Relaxed structures: SiC

Shear strain was applied to SiC between [0001] and [11-20]. The strain is the decrease of the right angle between them, in hundredths of a radian. Only the atoms relaxed in the strained cells.

SiC (P63mc), +1.5% shear strain between [0001] and [11-20], relaxed in PBEsol (ABINIT):
{"group": "Cc", "cell": {"a": 3.074, "b": 5.325, "c": 5.045, "beta": 90.86}, "sites": [["C", "4a", 0.0007, 0.3334, 0.1246], ["Si", "4a", 0.4993, 0.1667, 0.0004]]}

SiC (P63mc), +1.5% shear strain between [0001] and [11-20], relaxed in PBE (VASP):
{"group": "Cc", "cell": {"a": 3.092, "b": 5.355, "c": 5.074, "beta": 90.86}, "sites": [["C", "4a", 0.0007, 0.3334, 0.1246], ["Si", "4a", 0.4993, 0.1667, 0.0004]]}

SiC (P63mc), +1.5% shear strain between [0001] and [11-20], relaxed in RPBE (SIESTA):
{"group": "Cc", "cell": {"a": 3.111, "b": 5.388, "c": 5.104, "beta": 90.86}, "sites": [["C", "4a", 0.0007, 0.3334, 0.1246], ["Si", "4a", 0.4993, 0.1667, 0.0004]]}

SiC (P63mc), +2.25% shear strain between [0001] and [11-20], relaxed in PBEsol (ABINIT):
{"group": "Cc", "cell": {"a": 3.074, "b": 5.325, "c": 5.045, "beta": 91.29}, "sites": [["C", "4a", 0.0011, 0.3334, 0.1246], ["Si", "4a", 0.4989, 0.1667, 0.0004]]}

SiC (P63mc), +2.25% shear strain between [0001] and [11-20], relaxed in PBE (VASP):
{"group": "Cc", "cell": {"a": 3.092, "b": 5.355, "c": 5.074, "beta": 91.29}, "sites": [["C", "4a", 0.0011, 0.3334, 0.1246], ["Si", "4a", 0.4989, 0.1667, 0.0004]]}

SiC (P63mc), +2.25% shear strain between [0001] and [11-20], relaxed in r2SCAN+rVV10 (VASP):
{"group": "Cc", "cell": {"a": 3.071, "b": 5.32, "c": 5.043, "beta": 91.29}, "sites": [["C", "4a", 0.001, 0.3334, 0.1246], ["Si", "4a", 0.499, 0.1667, 0.0004]]}

SiC (P63mc), +2.25% shear strain between [0001] and [11-20], relaxed in RPBE (SIESTA):
{"group": "Cc", "cell": {"a": 3.111, "b": 5.388, "c": 5.104, "beta": 91.29}, "sites": [["C", "4a", 0.0011, 0.3334, 0.1246], ["Si", "4a", 0.4989, 0.1667, 0.0004]]}
